Relaxed structures: BaTiNiP2

In BaTiNiP2, one Ni atom in 5 was replaced by Al, Zn or Pd. All runs used one cell of 25 atoms, in which the atoms and the lattice relaxed.

BaTiNiP2 (I-4m2), relaxed in r2SCAN (our DFT code):
{"group": "I-4m2", "cell": {"a": 3.934, "c": 13.049}, "sites": [["Ba", "2a", 0, 0, 0], ["Ni", "2d", 0, 0.5, 0.75], ["P", "4e", 0, 0, 0.3517], ["Ti", "2c", 0, 0.5, 0.25]]}

BaTiNiP2 (I-4m2), relaxed in PBEsol (our DFT code):
{"group": "I-4m2", "cell": {"a": 3.9, "c": 12.741}, "sites": [["Ba", "2a", 0, 0, 0], ["Ni", "2d", 0, 0.5, 0.75], ["P", "4e", 0, 0, 0.3542], ["Ti", "2c", 0, 0.5, 0.25]]}

BaTiNiP2 (I-4m2), relaxed in GAM (VASP):
{"group": "I-4m2", "cell": {"a": 3.928, "c": 13.105}, "sites": [["Ba", "2a", 0, 0, 0], ["Ni", "2d", 0, 0.5, 0.75], ["P", "4e", 0, 0, 0.349], ["Ti", "2c", 0, 0.5, 0.25]]}

BaTiNiP2 (I-4m2), relaxed in r2SCAN+rVV10 (our DFT code):
{"group": "I-4m2", "cell": {"a": 3.919, "c": 12.973}, "sites": [["Ba", "2a", 0, 0, 0], ["Ni", "2d", 0, 0.5, 0.75], ["P", "4e", 0, 0, 0.3526], ["Ti", "2c", 0, 0.5, 0.25]]}

BaTiNiP2 (I-4m2), relaxed in HSE06 (our DFT code):
{"group": "I-4m2", "cell": {"a": 3.92, "c": 13.023}, "sites": [["Ba", "2a", 0, 0, 0], ["Ni", "2d", 0, 0.5, 0.75], ["P", "4e", 0, 0, 0.352], ["Ti", "2c", 0, 0.5, 0.25]]}

BaTiNiP2 (I-4m2), relaxed in HSEsol (our DFT code):
{"group": "I-4m2", "cell": {"a": 3.885, "c": 12.871}, "sites": [["Ba", "2a", 0, 0, 0], ["Ni", "2d", 0, 0.5, 0.75], ["P", "4e", 0, 0, 0.3527], ["Ti", "2c", 0, 0.5, 0.25]]}

Al substituting for Ni in BaTiNiP2 (I-4m2), 1 in 5, spin-polarized, relaxed in r2SCAN (our DFT code):
{"group": "I-4", "cell": {"a": 8.815, "c": 13.177}, "sites": [["Al", "2b", 0, 0, 0.5], ["Ba", "2c", 0, 0.5, 0.25], ["Ba", "8g", 0.0996, 0.7974, 0.7533], ["Ni", "8g", 0.101, 0.2996, 0], ["P", "4f", 0, 0.5, 0.6005], ["P", "8g", 0.0991, 0.7996, 0.1007], ["P", "8g", 0.1046, 0.7917, 0.3949], ["Ti", "2a", 0, 0, 0], ["Ti", "8g", 0.1, 0.3009, 0.4995]]}

Al substituting for Ni in BaTiNiP2 (I-4m2), 1 in 5, spin-polarized, relaxed in PBEsol (our DFT code) (doubtful):
{"group": "I-4", "cell": {"a": 8.73, "c": 12.893}, "sites": [["Al", "2b", 0, 0, 0.5], ["Ba", "2c", 0, 0.5, 0.25], ["Ba", "8g", 0.099, 0.7979, 0.753], ["Ni", "8g", 0.1007, 0.2996, 0.9996], ["P", "4f", 0, 0.5, 0.603], ["P", "8g", 0.0994, 0.799, 0.1027], ["P", "8g", 0.1049, 0.7904, 0.3919], ["Ti", "2a", 0, 0, 0], ["Ti", "8g", 0.0999, 0.3002, 0.4999]]}

Al substituting for Ni in BaTiNiP2 (I-4m2), 1 in 5, spin-polarized, relaxed in GAM (VASP) (doubtful):
{"group": "I-4", "cell": {"a": 8.768, "c": 13.229}, "sites": [["Al", "2b", 0, 0, 0.5], ["Ba", "2c", 0, 0.5, 0.25], ["Ba", "8g", 0.0992, 0.7977, 0.7488], ["Ni", "8g", 0.1009, 0.301, 0.0004], ["P", "4f", 0, 0.5, 0.5968], ["P", "8g", 0.1003, 0.7989, 0.0972], ["P", "8g", 0.1037, 0.7919, 0.394], ["Ti", "2a", 0, 0, 0], ["Ti", "8g", 0.0994, 0.2967, 0.5002]]}

Al substituting for Ni in BaTiNiP2 (I-4m2), 1 in 5, spin-polarized, relaxed in r2SCAN+rVV10 (our DFT code):
{"group": "I-4", "cell": {"a": 8.782, "c": 13.102}, "sites": [["Al", "2b", 0, 0, 0.5], ["Ba", "2c", 0, 0.5, 0.25], ["Ba", "8g", 0.0995, 0.7974, 0.7531], ["Ni", "8g", 0.101, 0.2996, 0.9998], ["P", "4f", 0, 0.5, 0.6016], ["P", "8g", 0.099, 0.7995, 0.1016], ["P", "8g", 0.1046, 0.7915, 0.3941], ["Ti", "2a", 0, 0, 0], ["Ti", "8g", 0.1001, 0.301, 0.4996]]}

Zn substituting for Ni in BaTiNiP2 (I-4m2), 1 in 5, relaxed in r2SCAN (our DFT code):
{"group": "I-4", "cell": {"a": 8.828, "c": 13.127}, "sites": [["Ba", "2c", 0, 0.5, 0.25], ["Ba", "8g", 0.0993, 0.7988, 0.7522], ["Ni", "8g", 0.1012, 0.2996, 0.9985], ["P", "4f", 0, 0.5, 0.6015], ["P", "8g", 0.0993, 0.7992, 0.1007], ["P", "8g", 0.1052, 0.7906, 0.3962], ["Ti", "2a", 0, 0, 0], ["Ti", "8g", 0.1002, 0.3024, 0.4998], ["Zn", "2b", 0, 0, 0.5]]}

Zn substituting for Ni in BaTiNiP2 (I-4m2), 1 in 5, relaxed in PBEsol (our DFT code):
{"group": "I-4", "cell": {"a": 8.746, "c": 12.823}, "sites": [["Ba", "2c", 0, 0.5, 0.25], ["Ba", "8g", 0.0989, 0.7989, 0.752], ["Ni", "8g", 0.1007, 0.2998, 0.9984], ["P", "4f", 0, 0.5, 0.6038], ["P", "8g", 0.0996, 0.7991, 0.103], ["P", "8g", 0.1052, 0.7897, 0.3934], ["Ti", "2a", 0, 0, 0], ["Ti", "8g", 0.1001, 0.3015, 0.5], ["Zn", "2b", 0, 0, 0.5]]}

Zn substituting for Ni in BaTiNiP2 (I-4m2), 1 in 5, relaxed in GAM (VASP):
{"group": "I-4", "cell": {"a": 8.806, "c": 13.203}, "sites": [["Ba", "2c", 0, 0.5, 0.25], ["Ba", "8g", 0.0992, 0.7988, 0.7523], ["Ni", "8g", 0.1005, 0.2998, 0.9983], ["P", "4f", 0, 0.5, 0.5989], ["P", "8g", 0.0995, 0.7995, 0.0982], ["P", "8g", 0.1049, 0.7903, 0.3985], ["Ti", "2a", 0, 0, 0], ["Ti", "8g", 0.1005, 0.3022, 0.5], ["Zn", "2b", 0, 0, 0.5]]}

Zn substituting for Ni in BaTiNiP2 (I-4m2), 1 in 5, relaxed in r2SCAN+rVV10 (our DFT code):
{"group": "I-4", "cell": {"a": 8.794, "c": 13.045}, "sites": [["Ba", "2c", 0, 0.5, 0.25], ["Ba", "8g", 0.0991, 0.7989, 0.752], ["Ni", "8g", 0.1012, 0.2996, 0.9984], ["P", "4f", 0, 0.5, 0.6024], ["P", "8g", 0.0993, 0.7992, 0.1017], ["P", "8g", 0.1052, 0.7907, 0.3953], ["Ti", "2a", 0, 0, 0], ["Ti", "8g", 0.1002, 0.3023, 0.4998], ["Zn", "2b", 0, 0, 0.5]]}

Zn substituting for Ni in BaTiNiP2 (I-4m2), 1 in 5, relaxed in HSE06 (our DFT code):
{"group": "I-4", "cell": {"a": 8.799, "c": 13.092}, "sites": [["Ba", "2c", 0, 0.5, 0.25], ["Ba", "8g", 0.0994, 0.7987, 0.752], ["Ni", "8g", 0.1019, 0.2993, 0.9977], ["P", "4f", 0, 0.5, 0.6024], ["P", "8g", 0.0986, 0.7991, 0.1012], ["P", "8g", 0.1058, 0.7905, 0.3963], ["Ti", "2a", 0, 0, 0], ["Ti", "8g", 0.1002, 0.3039, 0.4997], ["Zn", "2b", 0, 0, 0.5]]}

Zn substituting for Ni in BaTiNiP2 (I-4m2), 1 in 5, relaxed in HSEsol (our DFT code):
{"group": "I-4", "cell": {"a": 8.716, "c": 12.942}, "sites": [["Ba", "2c", 0, 0.5, 0.25], ["Ba", "8g", 0.0992, 0.7988, 0.7518], ["Ni", "8g", 0.1016, 0.2994, 0.9979], ["P", "4f", 0, 0.5, 0.603], ["P", "8g", 0.0989, 0.799, 0.1018], ["P", "8g", 0.1058, 0.7903, 0.3954], ["Ti", "2a", 0, 0, 0], ["Ti", "8g", 0.1001, 0.3034, 0.4998], ["Zn", "2b", 0, 0, 0.5]]}

Pd substituting for Ni in BaTiNiP2 (I-4m2), 1 in 5, relaxed in r2SCAN (our DFT code):
{"group": "I-4", "cell": {"a": 8.859, "c": 13.037}, "sites": [["Ba", "2c", 0, 0.5, 0.25], ["Ba", "8g", 0.0982, 0.8018, 0.7483], ["Ni", "8g", 0.0962, 0.2986, 0.9986], ["P", "4f", 0, 0.5, 0.6023], ["P", "8g", 0.1013, 0.8009, 0.1012], ["P", "8g", 0.1066, 0.787, 0.3971], ["Pd", "2b", 0, 0, 0.5], ["Ti", "2a", 0, 0, 0], ["Ti", "8g", 0.1007, 0.3021, 0.5001]]}

Pd substituting for Ni in BaTiNiP2 (I-4m2), 1 in 5, relaxed in PBEsol (our DFT code):
{"group": "I-4", "cell": {"a": 8.783, "c": 12.721}, "sites": [["Ba", "2c", 0, 0.5, 0.25], ["Ba", "8g", 0.0981, 0.8019, 0.7483], ["Ni", "8g", 0.0966, 0.2986, 0.9984], ["P", "4f", 0, 0.5, 0.6051], ["P", "8g", 0.1009, 0.8007, 0.1037], ["P", "8g", 0.1063, 0.7878, 0.3949], ["Pd", "2b", 0, 0, 0.5], ["Ti", "2a", 0, 0, 0], ["Ti", "8g", 0.1006, 0.3024, 0.5002]]}

Pd substituting for Ni in BaTiNiP2 (I-4m2), 1 in 5, relaxed in GAM (VASP):
{"group": "I-4", "cell": {"a": 8.848, "c": 13.098}, "sites": [["Ba", "2c", 0, 0.5, 0.25], ["Ba", "8g", 0.0985, 0.8014, 0.7483], ["Ni", "8g", 0.0965, 0.2987, 0.9984], ["P", "4f", 0, 0.5, 0.5997], ["P", "8g", 0.101, 0.8009, 0.0984], ["P", "8g", 0.1062, 0.7874, 0.3997], ["Pd", "2b", 0, 0, 0.5], ["Ti", "2a", 0, 0, 0], ["Ti", "8g", 0.1009, 0.3022, 0.5002]]}

Pd substituting for Ni in BaTiNiP2 (I-4m2), 1 in 5, relaxed in r2SCAN+rVV10 (our DFT code):
{"group": "I-4", "cell": {"a": 8.825, "c": 12.957}, "sites": [["Ba", "2c", 0, 0.5, 0.25], ["Ba", "8g", 0.098, 0.8019, 0.7482], ["Ni", "8g", 0.0962, 0.2986, 0.9985], ["P", "4f", 0, 0.5, 0.6034], ["P", "8g", 0.1012, 0.8009, 0.1021], ["P", "8g", 0.1066, 0.787, 0.3962], ["Pd", "2b", 0, 0, 0.5], ["Ti", "2a", 0, 0, 0], ["Ti", "8g", 0.1007, 0.3022, 0.5002]]}

Pd substituting for Ni in BaTiNiP2 (I-4m2), 1 in 5, relaxed in HSE06 (our DFT code):
{"group": "I-4", "cell": {"a": 8.824, "c": 13.011}, "sites": [["Ba", "2c", 0, 0.5, 0.25], ["Ba", "8g", 0.0982, 0.8017, 0.7483], ["Ni", "8g", 0.0968, 0.2986, 0.9982], ["P", "4f", 0, 0.5, 0.603], ["P", "8g", 0.1005, 0.8007, 0.1016], ["P", "8g", 0.1064, 0.7877, 0.3971], ["Pd", "2b", 0, 0, 0.5], ["Ti", "2a", 0, 0, 0], ["Ti", "8g", 0.1008, 0.3028, 0.5001]]}

Pd substituting for Ni in BaTiNiP2 (I-4m2), 1 in 5, relaxed in HSEsol (our DFT code):
{"group": "I-4", "cell": {"a": 8.745, "c": 12.866}, "sites": [["Ba", "2a", 0, 0, 0], ["Ba", "8g", 0.0979, 0.3019, 0.4981], ["Ni", "8g", 0.0968, 0.7985, 0.7481], ["P", "4e", 0, 0, 0.3538], ["P", "8g", 0.1005, 0.3007, 0.8523], ["P", "8g", 0.1065, 0.2876, 0.1464], ["Pd", "2c", 0, 0.5, 0.25], ["Ti", "2d", 0, 0.5, 0.75], ["Ti", "8g", 0.1008, 0.8029, 0.2501]]}
